Relaxed structures: Ru3NiAl4

One point defect at a time was put into Ru3NiAl4: Al vacancy; Ru-on-Ni antisite. The perfect cell has 32 atoms. Its lattice was held, and the atoms relaxed.

Ru3NiAl4 (I4/mmm), relaxed in r2SCAN:
{"group": "I4/mmm", "cell": {"a": 4.174, "c": 11.845}, "sites": [["Al", "8g", 0, 0.5, 0.1257], ["Ni", "2a", 0, 0, 0], ["Ru", "2b", 0, 0, 0.5], ["Ru", "4e", 0, 0, 0.249]]}

A neutral Al vacancy in Ru3NiAl4 (I4/mmm), 32-atom cell, relaxed in r2SCAN:
31
Lattice="-4.174 4.174 0 -4.174 -4.174 0 0 -4.174 11.8453" pbc="T T T"
Al -2.087 0 1.399
Al -4.174 -2.087 1.456
Al -6.261 0 1.475
Al -4.174 2.087 1.456
Ru -4.186 -4.174 2.944
Ru -4.162 0 2.944
Ru -6.261 -2.099 2.957
Ru -2.087 -2.075 2.957
Al -4.174 -2.087 4.433
Al -6.261 0 4.413
Al -2.087 0 4.45
Al -4.174 2.087 4.433
Ru -4.151 -4.174 5.933
Ni -6.261 -2.075 5.927
Ni -2.087 -2.099 5.927
Ru -4.197 0 5.933
Al -4.174 -6.261 7.426
Al -6.261 -4.174 7.381
Al -4.174 -2.087 7.426
Al -2.087 -4.174 7.506
Ru -4.236 -4.174 8.927
Ru -6.261 -2.14 8.917
Ru -2.087 -2.034 8.917
Ru -4.112 0 8.927
Al -4.174 -6.261 10.381
Al -2.087 -4.174 10.36
Al -4.174 -2.087 10.381
Ru -6.261 -6.207 11.803
Ni -8.337 -4.174 11.833
Ni -4.185 -4.174 11.833
Ru -6.261 -2.141 11.803

A neutral Al vacancy in Ru3NiAl4 (I4/mmm), 32-atom cell, relaxed in PBEsol:
31
Lattice="-4.165 4.165 0 -4.165 -4.165 0 0 -4.165 11.8342" pbc="T T T"
Al -4.165 -2.082 1.449
Al -2.082 0 1.389
Al -4.165 2.082 1.449
Al -6.247 0 1.469
Ru -4.178 -4.165 2.947
Ru -6.247 -2.096 2.945
Ru -2.082 -2.069 2.945
Ru -4.152 0 2.947
Al -4.165 -2.082 4.434
Al -6.247 0 4.413
Al -4.165 2.082 4.434
Al -2.082 0 4.452
Ru -4.141 -4.165 5.929
Ni -6.247 -2.069 5.923
Ni -2.082 -2.096 5.923
Ru -4.189 0 5.929
Al -4.165 -6.247 7.418
Al -6.247 -4.165 7.373
Al -4.165 -2.082 7.418
Al -2.082 -4.165 7.499
Ru -4.225 -4.165 8.913
Ru -6.247 -2.143 8.923
Ru -2.082 -2.022 8.923
Ru -4.105 0 8.913
Al -4.165 -6.247 10.375
Al -2.082 -4.165 10.353
Al -4.165 -2.082 10.375
Ru -6.247 -6.188 11.788
Ni -8.313 -4.165 11.817
Ni -4.182 -4.165 11.817
Ru -6.247 -2.142 11.788

A neutral Ru-on-Ni antisite in Ru3NiAl4 (I4/mmm), 32-atom cell, relaxed in r2SCAN:
{"group": "I4/mmm", "cell": {"a": 5.903, "c": 23.691}, "sites": [["Al", "16m", 0.249, 0.249, 0.0624], ["Al", "16m", 0.2492, 0.2492, 0.3127], ["Ni", "2b", 0, 0, 0.5], ["Ni", "4d", 0, 0.5, 0.25], ["Ru", "2a", 0, 0, 0], ["Ru", "4c", 0, 0.5, 0], ["Ru", "4e", 0, 0, 0.1263], ["Ru", "4e", 0, 0, 0.2503], ["Ru", "4e", 0, 0, 0.3761], ["Ru", "8g", 0, 0.5, 0.1257]]}

A neutral Ru-on-Ni antisite in Ru3NiAl4 (I4/mmm), 32-atom cell, relaxed in PBEsol:
{"group": "I4/mmm", "cell": {"a": 5.89, "c": 23.668}, "sites": [["Al", "16m", 0.2493, 0.2493, 0.3125], ["Al", "16m", 0.2496, 0.2496, 0.0624], ["Ni", "2b", 0, 0, 0.5], ["Ni", "4d", 0, 0.5, 0.25], ["Ru", "2a", 0, 0, 0], ["Ru", "4c", 0, 0.5, 0], ["Ru", "4e", 0, 0, 0.1262], ["Ru", "4e", 0, 0, 0.2501], ["Ru", "4e", 0, 0, 0.3756], ["Ru", "8g", 0, 0.5, 0.1255]]}
